Relaxed structures: Ga5P2As3

In Ga5P2As3, every Ga atom was replaced by Al or In. Each began in the structure of Ga5P2As3, and the atoms and the lattice relaxed within its symmetry.

In5P2As3 (R3m), relaxed in PBEsol:
{"group": "R3m", "cell": {"a": 4.247, "c": 51.971}, "sites": [["As", "3a", 0, 0, 0.2513], ["As", "3a", 0, 0, 0.4485], ["As", "3a", 0, 0, 0.8499], ["In", "3a", 0, 0, 0.2007], ["In", "3a", 0, 0, 0.3978], ["In", "3a", 0, 0, 0.6022], ["In", "3a", 0, 0, 0.7993], ["In", "3a", 0, 0, 0], ["P", "3a", 0, 0, 0.0491], ["P", "3a", 0, 0, 0.6512]]}

Al5P2As3 (R3m), held on the lattice of Ga5P2As3, relaxed in PBEsol:
{"group": "R3m", "cell": {"a": 3.939, "c": 48.237}, "sites": [["Al", "3a", 0, 0, 0.2007], ["Al", "3a", 0, 0, 0.3977], ["Al", "3a", 0, 0, 0.6023], ["Al", "3a", 0, 0, 0.7992], ["Al", "3a", 0, 0, 0], ["As", "3a", 0, 0, 0.1501], ["As", "3a", 0, 0, 0.5516], ["As", "3a", 0, 0, 0.7486], ["P", "3a", 0, 0, 0.3487], ["P", "3a", 0, 0, 0.951]]}
